Relaxed structures: CdHg3S3Te

In CdHg3S3Te, every Cd atom was replaced by Be, Zn or Sn. Each began in the structure of CdHg3S3Te, and the atoms and the lattice relaxed within its symmetry.

ZnHg3S3Te (Pmm2), held on the lattice of CdHg3S3Te, relaxed in PBEsol (VASP):
{"group": "Pmm2", "cell": {"a": 3.921, "b": 5.646, "c": 7.991}, "sites": [["Hg", "1a", 0, 0, 0.4848], ["Hg", "1d", 0.5, 0.5, 0.2416], ["Hg", "1d", 0.5, 0.5, 0.7467], ["S", "1b", 0, 0.5, 0.0112], ["S", "1b", 0, 0.5, 0.4783], ["S", "1c", 0.5, 0, 0.2235], ["Te", "1c", 0.5, 0, 0.7742], ["Zn", "1a", 0, 0, 0.0397]]}
